Orthorhombic Mo3Ru4Co from first principles

The starting structure is that of Ru (Fm-3m), with 1/8 of the Ru replaced by Co and 3/8 of the Ru replaced by Mo in one ordered arrangement.

Method
Structure relaxed by r2SCAN in our DFT code. Relaxed separately: the hybrid HSE06 (our DFT code) and PBEsol (our DFT code).

Computing times, on virtual CPUs of a shared AMD EPYC server
Method | k-points | One run
r2SCAN (our DFT code) | 8×8×7 | 2.5 min on 1 CPU
PBEsol (our DFT code) | 8×8×7 | 75 s on 1 CPU
OFR2 (VASP) | 8×8×7 | not given
r2SCAN+rVV10 (our DFT code) | 8×8×7 | 92 s on 1 CPU
HSE06 (our DFT code) | 7×7×6 | 92 s on 6 CPUs
One run is the wall time to compute the 8-atom cell from scratch, at fixed geometry with those k-points, plus any analysis of its bands, orbitals and charges, which differs between methods.

The properties listed below are for a state with no moment on Co. HSE06 tends to make a metal's bands too wide and its moments too large, so a GGA is often nearer to measurement. The density of states is a broadened average over interpolated bands, and can be 20% or more from the value at the Fermi level itself.

Structure
data_Mo3Ru4Co
_symmetry_space_group_name_H-M 'Cmm2'
_symmetry_Int_Tables_number 35
_cell_length_a 5.385
_cell_length_b 7.615
_cell_length_c 5.449
_cell_angle_alpha 90
_cell_angle_beta 90
_cell_angle_gamma 90
loop_
_atom_site_label
_atom_site_fract_x
_atom_site_fract_y
_atom_site_fract_z
Co1 0 0 0.2582
Mo1 0.25 0.25 0.9974
Mo2 0 0.5 0.2735
Ru1 0.25 0.25 0.4878
Ru2 0 0.5 0.7726
Ru3 0 0 0.7254

Properties
Property | Method and value
Formation energy (eV/atom) | r2SCAN gives 0.157, HSE06 gives 0.249, PBEsol gives 0.105
Volume per atom (Å³) | r2SCAN gives 13.97, HSE06 gives 13.73, PBEsol gives 13.75
Bulk modulus (GPa) | r2SCAN gives 289, HSE06 gives 302, PBEsol gives 298
Density of states at E_F (states/eV per atom) | r2SCAN gives 0.88, HSE06 gives 0.62, PBEsol gives 0.93
Shear modulus (GPa) | r2SCAN gives 120, HSE06 gives 121, PBEsol gives 129

It has no band gap in r2SCAN, and the states at the Fermi level are mainly Ru d and Mo d. It has none in HSE06 either.

Stability
At 0 K, PBEsol finds no imaginary vibration at the zone centre. In r2SCAN it is unstable against its elements.